Relaxed structures: Fe4Pt3Ni5

One point defect at a time was put into Fe4Pt3Ni5: Pt vacancy (next to 6 Fe and 6 Ni); Fe-on-Pt antisite (next to 6 Fe and 6 Ni). The perfect cell has 24 atoms. Its lattice was held, and the atoms relaxed.

Fe4Pt3Ni5 (Amm2), spin-polarized, relaxed in r2SCAN:
{"group": "Amm2", "cell": {"a": 3.667, "b": 15.659, "c": 5.198}, "sites": [["Fe", "4d", 0, 0.1692, 0.3474], ["Fe", "4e", 0.5, 0.0821, 0.069], ["Ni", "2a", 0, 0, 0.8288], ["Ni", "4e", 0.5, 0.0862, 0.572], ["Ni", "4e", 0.5, 0.2483, 0.092], ["Pt", "2a", 0, 0, 0.3316], ["Pt", "4d", 0, 0.1658, 0.8394]]}

Fe4Pt3Ni5 (started in Amm2), spin-polarized, relaxed in PBEsol (doubtful: it relaxed to a cell whose proportions differ from the given one's by over 8%):
{"group": "Pm", "cell": {"a": 5.155, "b": 3.629, "c": 8.139, "beta": 108.46}, "sites": [["Fe", "1a", 0.4905, 0, 0.6644], ["Fe", "1a", 0.826, 0, 0.3356], ["Fe", "1b", 0.0089, 0.5, 0.1651], ["Fe", "1b", 0.8436, 0.5, 0.8348], ["Ni", "1a", 0.1655, 0, 0], ["Ni", "1b", 0.1646, 0.5, 0.4984], ["Ni", "1b", 0.3364, 0.5, 0.8304], ["Ni", "1b", 0.506, 0.5, 0.1696], ["Ni", "1b", 0.6662, 0.5, 0.5016], ["Pt", "1a", 0.3298, 0, 0.3332], ["Pt", "1a", 0.6658, 0, 0], ["Pt", "1a", 0.9967, 0, 0.6668]]}

Fe4Pt3Ni5 (Amm2), spin-polarized, relaxed in r2SCAN+rVV10:
{"group": "Amm2", "cell": {"a": 3.655, "b": 15.603, "c": 5.181}, "sites": [["Fe", "4d", 0, 0.1691, 0.3469], ["Fe", "4e", 0.5, 0.0821, 0.0693], ["Ni", "2a", 0, 0, 0.8291], ["Ni", "4e", 0.5, 0.086, 0.5727], ["Ni", "4e", 0.5, 0.2484, 0.0915], ["Pt", "2a", 0, 0, 0.3319], ["Pt", "4d", 0, 0.1659, 0.8391]]}

A neutral Pt vacancy (next to 6 Fe and 6 Ni) in Fe4Pt3Ni5 (Amm2), 24-atom cell, spin-polarized, relaxed in r2SCAN:
23
Lattice="3.6675 0 5.1985 -3.6675 0 5.1985 0 -7.8297 2.5992" pbc="T T T"
Pt 0 0 1.722
Pt 0 -5.264 1.759
Fe 0 -2.662 1.808
Fe 0 -5.171 4.404
Pt 0 -2.575 4.39
Ni -1.866 -6.51 5.533
Ni 1.866 -6.51 5.533
Fe -1.804 -1.26 5.586
Fe 1.804 -1.26 5.586
Ni -1.834 -3.902 5.668
Ni 1.834 -3.902 5.668
Ni 0 -7.825 6.91
Pt 0 -5.25 6.99
Fe 0 -2.616 7.013
Ni -1.804 -1.319 8.136
Ni 1.804 -1.319 8.136
Fe -1.801 -6.571 8.183
Fe 1.801 -6.571 8.183
Ni -1.835 -3.929 8.267
Ni 1.835 -3.929 8.267
Ni 0 -0.004 9.509
Fe 0 -5.207 9.613
Pt 0 -2.569 9.556

A neutral Pt vacancy (next to 6 Fe and 6 Ni) in Fe4Pt3Ni5 (Amm2), 24-atom cell, spin-polarized, relaxed in PBEsol (doubtful: it relaxed to a cell whose proportions differ from the given one's by over 8%):
23
Lattice="3.6287 0 5.1548 -3.6287 0 5.1548 0 -7.7205 2.5773" pbc="T T T"
Pt 0 -5.182 1.736
Pt 0 -0.001 1.723
Fe 0 -2.599 1.76
Fe 0 -5.129 4.336
Pt 0 -2.55 4.316
Ni -1.854 -6.448 5.527
Ni 1.854 -6.448 5.527
Ni -1.811 -3.85 5.589
Ni 1.811 -3.85 5.589
Fe -1.775 -1.248 5.564
Fe 1.775 -1.248 5.564
Ni 0 -7.718 6.891
Pt 0 -5.162 6.896
Fe 0 -2.546 6.921
Fe -1.772 -6.472 8.143
Fe 1.772 -6.472 8.143
Ni -1.775 -1.273 8.105
Ni 1.775 -1.273 8.105
Ni -1.809 -3.87 8.166
Ni 1.809 -3.87 8.166
Fe 0 -5.164 9.501
Pt 0 -2.546 9.47
Ni 0 -0.003 9.45

A neutral Pt vacancy (next to 6 Fe and 6 Ni) in Fe4Pt3Ni5 (Amm2), 24-atom cell, spin-polarized, relaxed in r2SCAN+rVV10:
23
Lattice="3.6547 0 5.1812 -3.6547 0 5.1812 0 -7.8013 2.5906" pbc="T T T"
Pt 0 0 1.717
Pt 0 -5.244 1.754
Fe 0 -2.65 1.798
Fe 0 -5.155 4.385
Pt 0 -2.567 4.369
Ni -1.863 -6.49 5.517
Ni 1.863 -6.49 5.517
Ni -1.828 -3.888 5.647
Ni 1.828 -3.888 5.647
Fe -1.794 -1.255 5.572
Fe 1.794 -1.255 5.572
Ni 0 -7.796 6.89
Pt 0 -5.229 6.961
Fe 0 -2.602 6.986
Ni -1.794 -1.311 8.111
Ni 1.794 -1.311 8.111
Fe -1.791 -6.548 8.161
Fe 1.791 -6.548 8.161
Ni -1.827 -3.914 8.237
Ni 1.827 -3.914 8.237
Pt 0 -2.561 9.526
Ni 0 -0.004 9.476
Fe 0 -5.193 9.578

A neutral Fe-on-Pt antisite (next to 6 Fe and 6 Ni) in Fe4Pt3Ni5 (Amm2), 24-atom cell, spin-polarized, relaxed in r2SCAN:
24
Lattice="3.6675 0 5.1985 -3.6675 0 5.1985 0 -7.8297 2.5992" pbc="T T T"
Pt 0 -0.002 1.736
Pt 0 -5.252 1.763
Fe 0 -2.644 1.792
Ni 0 -0.002 4.304
Fe 0 -5.198 4.388
Pt 0 -2.612 4.353
Ni -1.874 -6.516 5.561
Ni 1.874 -6.516 5.561
Fe -1.785 -1.263 5.581
Fe 1.785 -1.263 5.581
Ni -1.84 -3.896 5.665
Ni 1.84 -3.896 5.665
Pt 0 -5.23 6.947
Fe 0 -2.639 6.994
Fe -1.785 -6.566 8.179
Fe 1.785 -6.566 8.179
Ni -1.799 -1.315 8.162
Ni 1.799 -1.315 8.162
Ni -1.822 -3.932 8.263
Ni 1.822 -3.932 8.263
Fe 0 -7.828 9.586
Fe 0 -5.181 9.593
Pt 0 -2.565 9.56
Ni 0 -7.828 12.119

A neutral Fe-on-Pt antisite (next to 6 Fe and 6 Ni) in Fe4Pt3Ni5 (Amm2), 24-atom cell, spin-polarized, relaxed in PBEsol (doubtful: it relaxed to a cell whose proportions differ from the given one's by over 8%):
24
Lattice="3.6287 0 5.1548 -3.6287 0 5.1548 0 -7.7205 2.5773" pbc="T T T"
Pt 0 -5.167 1.743
Pt 0 -0.002 1.723
Fe 0 -2.588 1.757
Fe 0 -5.142 4.332
Pt 0 -2.576 4.304
Ni -1.85 -6.439 5.542
Ni 1.85 -6.439 5.542
Ni -1.819 -3.849 5.592
Ni 1.819 -3.849 5.592
Fe -1.771 -1.25 5.552
Fe 1.771 -1.25 5.552
Ni 0 -7.719 6.887
Pt 0 -5.146 6.876
Fe 0 -2.561 6.913
Fe -1.769 -6.47 8.13
Fe 1.769 -6.47 8.13
Ni -1.781 -1.281 8.12
Ni 1.781 -1.281 8.12
Ni -1.805 -3.871 8.169
Ni 1.805 -3.871 8.169
Ni 0 -0.001 9.438
Fe 0 -7.719 9.496
Fe 0 -5.15 9.491
Pt 0 -2.553 9.473

A neutral Fe-on-Pt antisite (next to 6 Fe and 6 Ni) in Fe4Pt3Ni5 (Amm2), 24-atom cell, spin-polarized, relaxed in r2SCAN+rVV10:
24
Lattice="3.6547 0 5.1812 -3.6547 0 5.1812 0 -7.8013 2.5906" pbc="T T T"
Pt 0 -0.002 1.73
Pt 0 -5.232 1.756
Fe 0 -2.633 1.783
Pt 0 -2.603 4.337
Ni 0 -0.002 4.292
Fe 0 -5.18 4.371
Ni -1.867 -6.493 5.545
Ni 1.867 -6.493 5.545
Ni -1.833 -3.883 5.644
Ni 1.833 -3.883 5.644
Fe -1.779 -1.258 5.564
Fe 1.779 -1.258 5.564
Pt 0 -5.21 6.922
Fe 0 -2.627 6.969
Ni -1.793 -1.309 8.138
Ni 1.793 -1.309 8.138
Fe -1.779 -6.542 8.153
Fe 1.779 -6.542 8.153
Ni -1.815 -3.917 8.234
Ni 1.815 -3.917 8.234
Pt 0 -2.558 9.528
Fe 0 -7.8 9.553
Fe 0 -5.165 9.558
Ni 0 -7.8 12.078
